Relaxed structures: NbMoSe2Te2

Biaxial strain was applied to NbMoSe2Te2 in the (0001) plane. Positive strain is tensile. Indices refer to the conventional cell of the ordered crystal (P-6m2). The atoms and the rest of the lattice relaxed, so that the only stress is the imposed one.

NbMoSe2Te2 (P-6m2), relaxed in rev-vdW-DF2 (VASP):
{"group": "P-6m2", "cell": {"a": 3.494, "c": 13.245}, "sites": [["Mo", "1c", "1/3", "2/3", 0], ["Nb", "1f", "2/3", "1/3", 0.5], ["Se", "2h", "1/3", "2/3", 0.3744], ["Te", "2i", "2/3", "1/3", 0.1381]]}

NbMoSe2Te2 (P-6m2), relaxed in optB88-vdW (CP2K):
{"group": "P-6m2", "cell": {"a": 3.566, "c": 13.656}, "sites": [["Mo", "1c", "1/3", "2/3", 0], ["Nb", "1f", "2/3", "1/3", 0.5], ["Se", "2h", "1/3", "2/3", 0.3779], ["Te", "2i", "2/3", "1/3", 0.135]]}

NbMoSe2Te2 (P-6m2), -2% biaxial strain in the (0001) plane, relaxed in rev-vdW-DF2 (VASP):
{"group": "P-6m2", "cell": {"a": 3.424, "c": 13.491}, "sites": [["Mo", "1c", "1/3", "2/3", 0], ["Nb", "1f", "2/3", "1/3", 0.5], ["Se", "2h", "1/3", "2/3", 0.3746], ["Te", "2i", "2/3", "1/3", 0.1383]]}

NbMoSe2Te2 (P-6m2), -2% biaxial strain in the (0001) plane, relaxed in optB88-vdW (CP2K):
{"group": "P-6m2", "cell": {"a": 3.495, "c": 13.832}, "sites": [["Mo", "1c", "1/3", "2/3", 0], ["Nb", "1f", "2/3", "1/3", 0.5], ["Se", "2h", "1/3", "2/3", 0.3777], ["Te", "2i", "2/3", "1/3", 0.1355]]}

NbMoSe2Te2 (P-6m2), -1% biaxial strain in the (0001) plane, relaxed in rev-vdW-DF2 (VASP):
{"group": "P-6m2", "cell": {"a": 3.459, "c": 13.352}, "sites": [["Mo", "1c", "1/3", "2/3", 0], ["Nb", "1f", "2/3", "1/3", 0.5], ["Se", "2h", "1/3", "2/3", 0.3744], ["Te", "2i", "2/3", "1/3", 0.1383]]}

NbMoSe2Te2 (P-6m2), -1% biaxial strain in the (0001) plane, relaxed in optB88-vdW (CP2K):
{"group": "P-6m2", "cell": {"a": 3.531, "c": 13.753}, "sites": [["Mo", "1c", "1/3", "2/3", 0], ["Nb", "1f", "2/3", "1/3", 0.5], ["Se", "2h", "1/3", "2/3", 0.3779], ["Te", "2i", "2/3", "1/3", 0.1352]]}

NbMoSe2Te2 (P-6m2), +1% biaxial strain in the (0001) plane, relaxed in rev-vdW-DF2 (VASP):
{"group": "P-6m2", "cell": {"a": 3.529, "c": 13.183}, "sites": [["Mo", "1c", "1/3", "2/3", 0], ["Nb", "1f", "2/3", "1/3", 0.5], ["Se", "2h", "1/3", "2/3", 0.3747], ["Te", "2i", "2/3", "1/3", 0.1377]]}

NbMoSe2Te2 (P-6m2), +1% biaxial strain in the (0001) plane, relaxed in optB88-vdW (CP2K):
{"group": "P-6m2", "cell": {"a": 3.602, "c": 13.555}, "sites": [["Mo", "1c", "1/3", "2/3", 0], ["Nb", "1f", "2/3", "1/3", 0.5], ["Se", "2h", "1/3", "2/3", 0.3779], ["Te", "2i", "2/3", "1/3", 0.1349]]}

NbMoSe2Te2 (P-6m2), +2% biaxial strain in the (0001) plane, relaxed in rev-vdW-DF2 (VASP):
{"group": "P-6m2", "cell": {"a": 3.564, "c": 13.124}, "sites": [["Mo", "1c", "1/3", "2/3", 0], ["Nb", "1f", "2/3", "1/3", 0.5], ["Se", "2h", "1/3", "2/3", 0.3751], ["Te", "2i", "2/3", "1/3", 0.1372]]}

NbMoSe2Te2 (P-6m2), +2% biaxial strain in the (0001) plane, relaxed in optB88-vdW (CP2K):
{"group": "P-6m2", "cell": {"a": 3.638, "c": 13.463}, "sites": [["Mo", "1c", "1/3", "2/3", 0], ["Nb", "1f", "2/3", "1/3", 0.5], ["Se", "2h", "1/3", "2/3", 0.378], ["Te", "2i", "2/3", "1/3", 0.1348]]}

NbMoSe2Te2 (P-6m2), +2% biaxial strain in the (0001) plane, other dimensions held, relaxed in rev-vdW-DF2 (VASP):
{"group": "P-6m2", "cell": {"a": 3.564, "c": 13.251}, "sites": [["Mo", "1c", "1/3", "2/3", 0], ["Nb", "1f", "2/3", "1/3", 0.5], ["Se", "2h", "1/3", "2/3", 0.3761], ["Te", "2i", "2/3", "1/3", 0.1361]]}

NbMoSe2Te2 (P-6m2), +2% biaxial strain in the (0001) plane, other dimensions held, relaxed in optB88-vdW (CP2K):
{"group": "P-6m2", "cell": {"a": 3.638, "c": 13.655}, "sites": [["Mo", "1c", "1/3", "2/3", 0], ["Nb", "1f", "2/3", "1/3", 0.5], ["Se", "2h", "1/3", "2/3", 0.3794], ["Te", "2i", "2/3", "1/3", 0.1332]]}
